Relaxed structures: In2GaAlO6

A uniaxial stress strained In2GaAlO6 along [0001]. Positive strain is tensile. The atoms and the rest of the lattice relaxed, so that the only stress is the imposed one.

In2GaAlO6 (P-6m2), +0.75% uniaxial strain along [0001], relaxed in PBEsol (VASP):
{"group": "P-6m2", "cell": {"a": 3.286, "c": 12.072}, "sites": [["Al", "1b", 0, 0, 0.5], ["Ga", "1c", "1/3", "2/3", 0], ["In", "2i", "2/3", "1/3", 0.2541], ["O", "1e", "2/3", "1/3", 0], ["O", "1f", "2/3", "1/3", 0.5], ["O", "2g", 0, 0, 0.3439], ["O", "2h", "1/3", "2/3", 0.1644]]}

In2GaAlO6 (P-6m2), +1.5% uniaxial strain along [0001], relaxed in PBEsol (VASP):
{"group": "P-6m2", "cell": {"a": 3.279, "c": 12.162}, "sites": [["Al", "1b", 0, 0, 0.5], ["Ga", "1c", "1/3", "2/3", 0], ["In", "2i", "2/3", "1/3", 0.2541], ["O", "1e", "2/3", "1/3", 0], ["O", "1f", "2/3", "1/3", 0.5], ["O", "2g", 0, 0, 0.3442], ["O", "2h", "1/3", "2/3", 0.1641]]}

In2GaAlO6 (P-6m2), +2.25% uniaxial strain along [0001], relaxed in PBEsol (VASP):
{"group": "P-6m2", "cell": {"a": 3.272, "c": 12.252}, "sites": [["Al", "1b", 0, 0, 0.5], ["Ga", "1c", "1/3", "2/3", 0], ["In", "2i", "2/3", "1/3", 0.2542], ["O", "1e", "2/3", "1/3", 0], ["O", "1f", "2/3", "1/3", 0.5], ["O", "2g", 0, 0, 0.3445], ["O", "2h", "1/3", "2/3", 0.1639]]}

In2GaAlO6 (P-6m2), +2.25% uniaxial strain along [0001], other dimensions held, relaxed in PBEsol (VASP):
{"group": "P-6m2", "cell": {"a": 3.292, "c": 12.252}, "sites": [["Al", "1b", 0, 0, 0.5], ["Ga", "1c", "1/3", "2/3", 0], ["In", "2i", "2/3", "1/3", 0.2542], ["O", "1e", "2/3", "1/3", 0], ["O", "1f", "2/3", "1/3", 0.5], ["O", "2g", 0, 0, 0.3443], ["O", "2h", "1/3", "2/3", 0.1642]]}
